Computed properties of Ga4Al2PSb5 (P3m1)

The starting structure is that of GaSb (P6_3mc), with 1/6 of the Sb replaced by P and 1/3 of the Ga replaced by Al in one ordered arrangement.

The geometry is from r2SCAN (our DFT code, 500 eV cutoff) under symmetry constraints. Single-point runs followed with the hybrid HSE06 (VASP). Values from PBEsol (our DFT code) follow a separate relaxation.

Computing times, on virtual CPUs of a shared AMD EPYC server
Method | k-points | One run
r2SCAN (our DFT code) | 7×7×1 | 56 s on 1 CPU
r2SCAN (VASP) | 7×7×1 | not given
PBEsol (our DFT code) | 7×7×1 | 36 s on 1 CPU
r2SCAN+SOC (our DFT code) | 7×7×1 | 92 s on 2 CPUs
OFR2 (VASP) | 7×7×1 | not given
HSE06 (VASP) | 8×8×1 | not given
TPSSh (VASP) | 4×4×1 | not given
One run is the wall time to compute the 12-atom cell from scratch, at fixed geometry with those k-points, plus any analysis of its bands, orbitals and charges, which differs between methods. HSE06 (VASP) takes its exact exchange from every second k-point along each axis. Semilocal runs correct the energies, forces and stresses of TPSSh (VASP) for a coarse k-mesh, and a single run's time leaves them out.

Spin-orbit coupling is left out of the properties listed below, though the crystal holds Sb. The formation energy's elemental references include orthorhombic P.

data_Ga4Al2PSb5
_symmetry_space_group_name_H-M 'P3m1'
_symmetry_Int_Tables_number 156
_cell_length_a 4.25
_cell_length_b 4.25
_cell_length_c 21.058
_cell_angle_alpha 90
_cell_angle_beta 90
_cell_angle_gamma 120
loop_
_atom_site_label
_atom_site_fract_x
_atom_site_fract_y
_atom_site_fract_z
Al1 0.6667 0.3333 0.1648
Al2 0.6667 0.3333 0.822
P1 0.3333 0.6667 0.7914
Ga1 0.3333 0.6667 0.9938
Ga2 0.6667 0.3333 0.5067
Ga3 0.3333 0.6667 0.3365
Ga4 0.3333 0.6667 0.6778
Sb1 0.6667 0.3333 0.2921
Sb2 0.3333 0.6667 0.1199
Sb3 0.6667 0.3333 0.6327
Sb4 0.3333 0.6667 0.4627
Sb5 0.6667 0.3333 0.9494

Property | Method and value
Band gap (eV) | r2SCAN gives 0.21, HSE06 gives 0.48, PBEsol gives 0.00
Formation energy (eV/atom) | r2SCAN gives −0.257, PBEsol gives −0.136
Volume per atom (Å³) | r2SCAN gives 27.45, PBEsol gives 27.16
Bulk modulus (GPa) | PBEsol gives 56

The r2SCAN gap is so narrow that the bands may be crossed or inverted.

At 0 K, r2SCAN finds no imaginary vibration at the zone centre.